Relaxed structures: Hf2ZrSe6

Sheets with different numbers of (0001) layers were taken from layered Hf2ZrSe6, stacked as in the bulk. Each sheet stands free in vacuum, and its atoms and in-plane lattice relaxed.

A sheet of Hf2ZrSe6 (P-31m), 1 layer, relaxed in PBE+D3(BJ) (GPAW):
9
Lattice="6.4741 0 0 -3.237 5.6067 0 0 0 16.1794" pbc="T T F"
Se 4.304 0 6.501
Se 1.085 1.88 6.501
Se -2.152 3.727 6.501
Zr 0 0 8.09
Hf 3.237 1.869 8.09
Hf 0 3.738 8.09
Se 2.17 0 9.679
Se -1.085 1.88 9.679
Se 2.152 3.727 9.679

A sheet of Hf2ZrSe6 (P-31m), 2 layers, relaxed in PBE+D3(BJ) (GPAW):
18
Lattice="6.4603 0 0 -3.2302 5.5948 0 0 0 22.2468" pbc="T T F"
Se 4.296 0 6.487
Se 1.082 1.874 6.487
Se -2.148 3.72 6.487
Zr 0 0 8.085
Hf 3.23 1.865 8.077
Hf 0 3.73 8.077
Se 2.167 0 9.668
Se -1.083 1.876 9.668
Se 2.147 3.718 9.668
Se 4.294 0 12.578
Se 1.083 1.876 12.578
Se -2.147 3.718 12.578
Zr 0 0 14.162
Hf 3.23 1.865 14.17
Hf 0 3.73 14.17
Se 2.164 0 15.76
Se -1.082 1.874 15.76
Se 2.148 3.72 15.76

A sheet of Hf2ZrSe6 (P-31m), 3 layers, relaxed in PBE+D3(BJ) (GPAW):
27
Lattice="6.4557 0 0 -3.2278 5.5908 0 0 0 28.3143" pbc="T T F"
Se 4.293 0 6.487
Se 1.081 1.873 6.487
Se -2.146 3.718 6.487
Zr 0 0 8.086
Hf 3.228 1.864 8.078
Hf 0 3.727 8.078
Se 2.165 0 9.67
Se -1.083 1.875 9.67
Se 2.145 3.716 9.67
Se 4.292 0 12.568
Se 1.082 1.874 12.568
Se -2.146 3.717 12.568
Zr 0 0 14.157
Hf 3.228 1.864 14.157
Hf 0 3.727 14.157
Se 2.164 0 15.747
Se -1.082 1.874 15.747
Se 2.146 3.717 15.747
Se 4.29 0 18.644
Se 1.083 1.875 18.644
Se -2.145 3.716 18.644
Zr 0 0 20.228
Hf 3.228 1.864 20.237
Hf 0 3.727 20.237
Se 2.163 0 21.828
Se -1.081 1.873 21.828
Se 2.146 3.718 21.828
